Computed properties of WSnSeTe3 (P3m1)

This crystal was built from WReSeTe3 (P3m1; itself made from WTe2 by substitution) by replacing Re by Sn.

Structure relaxed by PBE+D3(BJ) in the program VASP.

Computing times, on virtual CPUs of a shared server
Method | k-points | One run
PBE+D3(BJ) (VASP) | 12×12×3 | 2.3 min on 1 CPU
One run is the wall time to compute the 6-atom cell from scratch, at fixed geometry with those k-points, plus any analysis of its bands, orbitals and charges, which differs between methods.

A machine-learned potential finds that this structure, once disturbed, distorts and gains at least 51 meV per atom. The density of states is a broadened average over interpolated bands, and can be 20% or more from the value at the Fermi level itself.

The crystal is trigonal (P3m1). Its primitive cell in extended XYZ format, in Å:
6
Lattice="3.3862 0 0 -1.6931 2.9325 0 0 0 15.319" pbc="T T T"
Se 0 1.955 13.283
Te 1.693 0.978 1.158
Te 1.693 0.978 6.368
Te 0 1.955 9.758
W 1.693 0.978 11.649
Sn 0 1.955 3.742

Method | Formation energy (eV/atom) | Volume per atom (Å³) | Density of states at E_F (states/eV per atom)
PBE+D3(BJ) | −0.084 | 25.35 | 0.36

It has no band gap in PBE+D3(BJ), and the states at the Fermi level are mainly Te p.